Orthorhombic CaLaLiSSe2 from first principles

This crystal was modelled from CaLaCuSSe2 (Cmcm) by replacing Cu by Li.

The geometry is from PBEsol (VASP, 520 eV cutoff) under symmetry constraints. Single-point runs followed with the hybrid HSE06 (VASP). Values from the machine-learned potential PET-MAD-S 1.6 follow a separate relaxation.

Computing times, on virtual CPUs of a shared Intel Xeon server
Method | k-points | One run
PBEsol (VASP) | 6×6×2 | 4.6 min on 4 CPUs
r2SCAN (VASP) | 6×6×2 | 7.1 min on 16 CPUs
LC-ωPBE (VASP) | 4×4×1 | 6.3 min on 16 CPUs
HSE06 (VASP) | 4×4×1 | 5.1 min on 16 CPUs
PET-MAD-S 1.6 | n/a | under 1 s on 1 CPU
One run is the wall time to compute the 12-atom cell from scratch, at fixed geometry with those k-points, plus any analysis of its bands, orbitals and charges, which differs between methods.

A machine-learned potential finds that this structure, once disturbed, distorts and gains at least 39 meV per atom. The formation energy's elemental references include the S8 molecule.

data_CaLaLiSSe2
_symmetry_space_group_name_H-M 'Cmcm'
_symmetry_Int_Tables_number 63
_cell_length_a 4.108
_cell_length_b 12.804
_cell_length_c 10.848
_cell_angle_alpha 90
_cell_angle_beta 90
_cell_angle_gamma 90
loop_
_atom_site_label
_atom_site_fract_x
_atom_site_fract_y
_atom_site_fract_z
S1 0 0.0845 0.25
Ca1 0 0.7449 0.25
Li1 0 0.4816 0.25
Se1 0 0.3511 0.0808
La1 0 0 0

Property | PBEsol | HSE06 | PET-MAD-S 1.6
Band gap (eV) | 1.53 | 2.37 | n/a
Formation energy (eV/atom) | −1.803 | n/a | −2.071
Volume per atom (Å³) | 23.77 | n/a | 24.75
Bulk modulus (GPa) | 47 | n/a | 47
Shear modulus (GPa) | 19 | n/a | 20

In PBEsol the gap is indirect; the valence edge is mainly Se p; the conduction edge is mainly La d and Ca d. LC-ωPBE typically makes a semiconductor's gap 4.5 eV too wide. The hybrid LC-ωPBE in the program VASP disagrees on the band gap, giving 7.64 eV.

At 0 K, PET-MAD-S 1.6 finds it unstable, with imaginary vibration in a supercell of 48 atoms (down to 33i cm⁻¹).